Computed properties of TaW3Se4Te4 (P3m1)

The starting structure is that of WSe2 (P6_3/mmc), with 1/2 of the Se replaced by Te and 1/4 of the W replaced by Ta in one ordered arrangement.

Method
Structure relaxed by r2SCAN+rVV10 in our DFT code. Relaxed separately: rVV10 (our DFT code).

Computing times, on virtual CPUs of a shared Intel Xeon (Granite Rapids) server
Method | k-points | One run
r2SCAN+rVV10 (our DFT code) | 10×10×1 | 2.5 min on 2 CPUs
r2SCAN+rVV10 (VASP) | 10×10×1 | not given
rVV10 (our DFT code) | 10×10×1 | 2.4 min on 1 CPU
r2SCAN (VASP) | 10×10×1 | not given
One run is the wall time to compute the 12-atom cell from scratch, at fixed geometry with those k-points, plus any analysis of its bands, orbitals and charges, which differs between methods.

The density of states is a broadened average over interpolated bands, and can be 20% or more from the value at the Fermi level itself.

Structure
The crystal is trigonal (P3m1). Its primitive cell in fractional coordinates:
a, b, c = 3.455, 3.455, 27.265 Å; α, β, γ = 90°, 90°, 120°
Se 0 0 0.809
Se 0.6667 0.3333 0.6932
Se 0 0 0.3079
Se 0.6667 0.3333 0.1916
Te 0.6667 0.3333 0.5632
Te 0 0 0.9351
Te 0.6667 0.3333 0.0654
Te 0 0 0.434
Ta 0 0 0.6337
W 0.6667 0.3333 0.8675
W 0 0 0.133
W 0.6667 0.3333 0.3663

Properties
Formation energy (eV/atom): r2SCAN+rVV10 gives −0.388, rVV10 gives −0.250
Volume per atom (Å³): r2SCAN+rVV10 gives 23.49, rVV10 gives 24.33
Density of states within 0.4 eV of E_F (states/eV per atom): r2SCAN+rVV10 gives 0.20, rVV10 gives 0.24

It has no band gap in r2SCAN+rVV10, and the states at the Fermi level are mainly Ta d.